Relaxed structures: Ti2O3

One point defect at a time was put into Ti2O3: O vacancy; Ti vacancy; Ti interstitial. The perfect cell has 40 atoms. Its lattice was held, and the atoms relaxed.

A neutral O vacancy in Ti2O3 (R-3c), 40-atom cell, relaxed in PBE:
{"group": "C2", "cell": {"a": 11.04, "b": 10.201, "c": 7.516, "beta": 96.17}, "sites": [["O", "2a", 0, 0.0958, 0], ["O", "2a", 0, 0.5937, 0], ["O", "2b", 0, 0.9037, 0.5], ["O", "4c", 0.0768, 0.168, 0.6552], ["O", "4c", 0.0771, 0.6687, 0.6558], ["O", "4c", 0.0783, 0.8273, 0.1559], ["O", "4c", 0.0783, 0.3289, 0.1572], ["O", "4c", 0.1685, 0.0759, 0.3436], ["O", "4c", 0.1714, 0.9214, 0.8414], ["O", "4c", 0.1718, 0.5768, 0.347], ["O", "4c", 0.1738, 0.4233, 0.8492], ["O", "4c", 0.2486, 0.1565, 0.9986], ["O", "4c", 0.2487, 0.3443, 0.5015], ["Ti", "4c", 0.093, 0.2543, 0.4055], ["Ti", "4c", 0.0933, 0.2532, 0.8998], ["Ti", "4c", 0.0958, 0.7496, 0.4038], ["Ti", "4c", 0.0963, 0.7495, 0.9055], ["Ti", "4c", 0.1533, 0.0005, 0.5925], ["Ti", "4c", 0.1539, 0.0007, 0.0949], ["Ti", "4c", 0.155, 0.5003, 0.0983], ["Ti", "4c", 0.1589, 0.5011, 0.6041]]}

A neutral Ti vacancy in Ti2O3 (R-3c), 40-atom cell, relaxed in PBE:
{"group": "R3", "cell": {"a": 10.201, "c": 14.007}, "sites": [["O", "9b", 0.0018, 0.1629, 0.7578], ["O", "9b", 0.0041, 0.3455, 0.2519], ["O", "9b", 0.0077, 0.1758, 0.0818], ["O", "9b", 0.0078, 0.815, 0.5839], ["O", "9b", 0.0126, 0.6791, 0.0819], ["O", "9b", 0.1561, 0.1533, 0.2481], ["O", "9b", 0.1669, 0.4882, 0.0833], ["O", "9b", 0.1704, 0.6785, 0.5819], ["Ti", "3a", 0, 0, 0.149], ["Ti", "3a", 0, 0, 0.3452], ["Ti", "3a", 0, 0, 0.8383], ["Ti", "9b", 0.0027, 0.5015, 0.1547], ["Ti", "9b", 0.0036, 0.5012, 0.6522], ["Ti", "9b", 0.015, 0.5078, 0.346], ["Ti", "9b", 0.1653, 0.8289, 0.1808]]}

A neutral Ti interstitial in Ti2O3 (R-3c), 40-atom cell, relaxed in PBE:
{"group": "R-3", "cell": {"a": 10.201, "c": 14.007}, "sites": [["O", "18f", 0.0055, 0.1643, 0.7587], ["O", "18f", 0.0063, 0.838, 0.5866], ["O", "18f", 0.0073, 0.1782, 0.0806], ["O", "18f", 0.0078, 0.3525, 0.2531], ["Ti", "3b", 0, 0, 0.5], ["Ti", "6c", 0, 0, 0.1455], ["Ti", "6c", 0, 0, 0.3232], ["Ti", "18f", 0.0013, 0.5066, 0.3474], ["Ti", "18f", 0.0022, 0.4983, 0.842]]}
